Relaxed structures: CaTiO3

In CaTiO3, every Ti atom was replaced by V, Sn or Hf. Each began in the structure of CaTiO3, and the atoms and the lattice relaxed within its symmetry.

CaVO3 (Pm-3m), spin-polarized, unstable to distortion according to a learned potential, relaxed in PBE (Quantum ESPRESSO):
{"group": "Pm-3m", "cell": {"a": 3.796}, "sites": [["Ca", "1b", 0.5, 0.5, 0.5], ["O", "3d", 0, 0, 0.5], ["V", "1a", 0, 0, 0]]}

CaHfO3 (Pm-3m), unstable to distortion according to a learned potential, relaxed in PBE (Quantum ESPRESSO):
{"group": "Pm-3m", "cell": {"a": 4.102}, "sites": [["Ca", "1b", 0.5, 0.5, 0.5], ["Hf", "1a", 0, 0, 0], ["O", "3d", 0, 0, 0.5]]}

CaSnO3 (Pm-3m), held on the lattice of CaTiO3, relaxed in PBE (Quantum ESPRESSO):
{"group": "Pm-3m", "cell": {"a": 3.88}, "sites": [["Ca", "1b", 0.5, 0.5, 0.5], ["O", "3d", 0, 0, 0.5], ["Sn", "1a", 0, 0, 0]]}
